Relaxed structures: WVS2Se2

A uniaxial stress strained WVS2Se2 along [1-100]. Positive strain is tensile. Indices refer to the conventional cell of the ordered crystal (P-6m2). The atoms and the rest of the lattice relaxed, so that the only stress is the imposed one.

WVS2Se2 (P-6m2), -2% uniaxial strain along [1-100], spin-polarized, relaxed in PBE+D3(BJ) (VASP):
{"group": "Amm2", "cell": {"a": 12.143, "b": 3.231, "c": 5.46}, "sites": [["S", "4c", 0.3794, 0, 0.9979], ["Se", "4c", 0.1417, 0, 0.3355], ["V", "2b", 0.5, 0, 0.3329], ["W", "2a", 0, 0, 0.0002]]}

WVS2Se2 (P-6m2), -1% uniaxial strain along [1-100], spin-polarized, relaxed in PBE+D3(BJ) (VASP):
{"group": "Amm2", "cell": {"a": 12.124, "b": 3.224, "c": 5.516}, "sites": [["S", "4c", 0.3795, 0, 0.999], ["Se", "4c", 0.1415, 0, 0.3344], ["V", "2b", 0.5, 0, 0.3331], ["W", "2a", 0, 0, 0.0001]]}

WVS2Se2 (P-6m2), +1% uniaxial strain along [1-100], spin-polarized, relaxed in PBE+D3(BJ) (VASP):
{"group": "Amm2", "cell": {"a": 12.079, "b": 3.211, "c": 5.627}, "sites": [["S", "4c", 0.3796, 0, 0.9991], ["Se", "4c", 0.1412, 0, 0.6676], ["V", "2b", 0.5, 0, 0.6664], ["W", "2a", 0, 0, 0.0001]]}

WVS2Se2 (P-6m2), +2% uniaxial strain along [1-100], spin-polarized, relaxed in PBE+D3(BJ) (VASP):
{"group": "Amm2", "cell": {"a": 12.054, "b": 3.205, "c": 5.683}, "sites": [["S", "4c", 0.3797, 0, 0.9982], ["Se", "4c", 0.141, 0, 0.6685], ["V", "2b", 0.5, 0, 0.6662], ["W", "2a", 0, 0, 0.0002]]}

WVS2Se2 (P-6m2), +2% uniaxial strain along [1-100], other dimensions held, spin-polarized, relaxed in PBE+D3(BJ) (VASP):
{"group": "Amm2", "cell": {"a": 12.098, "b": 3.217, "c": 5.683}, "sites": [["S", "4c", 0.3801, 0, 0.9986], ["Se", "4c", 0.1404, 0, 0.6682], ["V", "2b", 0.5, 0, 0.6664], ["W", "2a", 0, 0, 0.0001]]}
